Relaxed structures: CaCO3

Biaxial strain was applied to CaCO3 in the (10-10) plane. Positive strain is tensile. The atoms and the rest of the lattice relaxed, so that the only stress is the imposed one.

CaCO3 (R-3c), relaxed in r2SCAN (VASP):
{"group": "R-3c", "cell": {"a": 5.021, "c": 16.959}, "sites": [["C", "6a", 0, 0, 0.25], ["Ca", "6b", 0, 0, 0], ["O", "18e", 0, 0.2572, 0.25]]}

CaCO3 (R-3c), +0.75% biaxial strain in the (10-10) plane, relaxed in r2SCAN (VASP):
{"group": "C2/c", "cell": {"a": 8.635, "b": 5.059, "c": 6.403, "beta": 117.2}, "sites": [["C", "4e", 0, 0.2518, 0.75], ["Ca", "4d", 0.25, 0.25, 0.5], ["O", "4e", 0, 0.0036, 0.25], ["O", "8f", 0.1293, 0.3799, 0.7497]]}

CaCO3 (R-3c), +0.75% biaxial strain in the (10-10) plane, relaxed in PBEsol (VASP):
{"group": "C2/c", "cell": {"a": 8.611, "b": 5.044, "c": 6.369, "beta": 117.28}, "sites": [["C", "4e", 0, 0.2482, 0.75], ["Ca", "4d", 0.25, 0.25, 0.5], ["O", "4e", 0, 0.495, 0.25], ["O", "8f", 0.13, 0.1195, 0.7496]]}

CaCO3 (R-3c), +0.75% biaxial strain in the (10-10) plane, relaxed in LDA (SIESTA):
{"group": "C2/c", "cell": {"a": 8.512, "b": 4.99, "c": 6.226, "beta": 117.69}, "sites": [["C", "4e", 0, 0.2522, 0.75], ["Ca", "4d", 0.25, 0.25, 0.5], ["O", "4e", 0, 0.0077, 0.25], ["O", "8f", 0.1316, 0.3825, 0.7496]]}

CaCO3 (R-3c), +1.5% biaxial strain in the (10-10) plane, relaxed in r2SCAN (VASP):
{"group": "C2/c", "cell": {"a": 8.575, "b": 5.096, "c": 6.454, "beta": 117.25}, "sites": [["C", "4e", 0, 0.2535, 0.75], ["Ca", "4d", 0.25, 0.25, 0.5], ["O", "4e", 0, 0.0002, 0.25], ["O", "8f", 0.13, 0.381, 0.7493]]}

CaCO3 (R-3c), +1.5% biaxial strain in the (10-10) plane, relaxed in PBEsol (VASP):
{"group": "C2/c", "cell": {"a": 8.552, "b": 5.082, "c": 6.418, "beta": 117.32}, "sites": [["C", "4e", 0, 0.2466, 0.75], ["Ca", "4d", 0.25, 0.25, 0.5], ["O", "4e", 0, 0.4984, 0.25], ["O", "8f", 0.1307, 0.1184, 0.7493]]}

CaCO3 (R-3c), +1.5% biaxial strain in the (10-10) plane, relaxed in LDA (SIESTA):
{"group": "C2/c", "cell": {"a": 8.447, "b": 5.027, "c": 6.277, "beta": 117.78}, "sites": [["C", "4e", 0, 0.246, 0.75], ["Ca", "4d", 0.25, 0.25, 0.5], ["O", "4e", 0, 0.496, 0.25], ["O", "8f", 0.1324, 0.1161, 0.7493]]}

CaCO3 (R-3c), +2.25% biaxial strain in the (10-10) plane, relaxed in r2SCAN (VASP):
{"group": "C2/c", "cell": {"a": 8.516, "b": 5.134, "c": 6.503, "beta": 117.3}, "sites": [["C", "4e", 0, 0.245, 0.75], ["Ca", "4d", 0.25, 0.25, 0.5], ["O", "4e", 0, 0.4969, 0.75], ["O", "8f", 0.1307, 0.118, 0.749]]}

CaCO3 (R-3c), +2.25% biaxial strain in the (10-10) plane, relaxed in PBEsol (VASP):
{"group": "C2/c", "cell": {"a": 8.494, "b": 5.12, "c": 6.467, "beta": 117.36}, "sites": [["C", "4e", 0, 0.2452, 0.75], ["Ca", "4d", 0.25, 0.25, 0.5], ["O", "4e", 0, 0.4985, 0.75], ["O", "8f", 0.1314, 0.1175, 0.749]]}

CaCO3 (R-3c), +2.25% biaxial strain in the (10-10) plane, relaxed in LDA (SIESTA):
{"group": "C2/c", "cell": {"a": 8.382, "b": 5.064, "c": 6.328, "beta": 117.87}, "sites": [["C", "4e", 0, 0.2559, 0.75], ["Ca", "4d", 0.25, 0.25, 0.5], ["O", "4e", 0, 0.0005, 0.25], ["O", "8f", 0.1332, 0.3852, 0.749]]}

CaCO3 (R-3c), +2.25% biaxial strain in the (10-10) plane, other dimensions held, relaxed in r2SCAN (VASP):
{"group": "C2/c", "cell": {"a": 8.697, "b": 5.134, "c": 6.466, "beta": 116.64}, "sites": [["C", "4e", 0, 0.248, 0.75], ["Ca", "4d", 0.25, 0.25, 0.5], ["O", "4e", 0, 0.4998, 0.25], ["O", "8f", 0.1289, 0.1212, 0.7505]]}

CaCO3 (R-3c), +2.25% biaxial strain in the (10-10) plane, other dimensions held, relaxed in PBEsol (VASP):
{"group": "C2/c", "cell": {"a": 8.672, "b": 5.12, "c": 6.431, "beta": 116.71}, "sites": [["C", "4e", 0, 0.2481, 0.75], ["Ca", "4d", 0.25, 0.25, 0.5], ["O", "4e", 0, 0.4984, 0.25], ["O", "8f", 0.1295, 0.1206, 0.7504]]}

CaCO3 (R-3c), +2.25% biaxial strain in the (10-10) plane, other dimensions held, relaxed in LDA (SIESTA):
{"group": "C2/c", "cell": {"a": 8.578, "b": 5.064, "c": 6.284, "beta": 117.07}, "sites": [["C", "4e", 0, 0.2481, 0.75], ["Ca", "4d", 0.25, 0.25, 0.5], ["O", "4e", 0, 0.4952, 0.25], ["O", "8f", 0.1313, 0.119, 0.7511]]}
